Relaxed structures: LaCu2AsP

The As and P atoms of LaCu2AsP were arranged in different patterns on the sites that they share. All patterns used one cell of 10 atoms with 4 of these sites, and the atoms and the lattice relaxed.

LaCu2AsP (Fmm2), relaxed in r2SCAN (VASP):
{"group": "Fmm2", "cell": {"a": 5.602, "b": 5.603, "c": 11.387}, "sites": [["As", "4a", 0, 0, 0.6267], ["Cu", "8b", 0.25, 0.25, 0.2568], ["La", "4a", 0, 0, 0.9965], ["P", "4a", 0, 0, 0.3653]]}

LaCu2AsP (Fmm2), relaxed in PBEsol (GPAW):
{"group": "Fmm2", "cell": {"a": 5.59, "b": 5.594, "c": 11.064}, "sites": [["As", "4a", 0, 0, 0.3767], ["Cu", "8b", 0.25, 0.25, 0.2434], ["La", "4a", 0, 0, 0.0032], ["P", "4a", 0, 0, 0.6312]]}

LaCu2AsP (Cmmm), relaxed in PBEsol (GPAW):
{"group": "Cmmm", "cell": {"a": 5.589, "b": 10.976, "c": 5.636}, "sites": [["As", "4i", 0, 0.1299, 0], ["Cu", "8m", 0.25, 0.25, 0.2692], ["La", "2b", 0, 0.5, 0], ["La", "2d", 0, 0, 0.5], ["P", "4j", 0, 0.3751, 0.5]]}
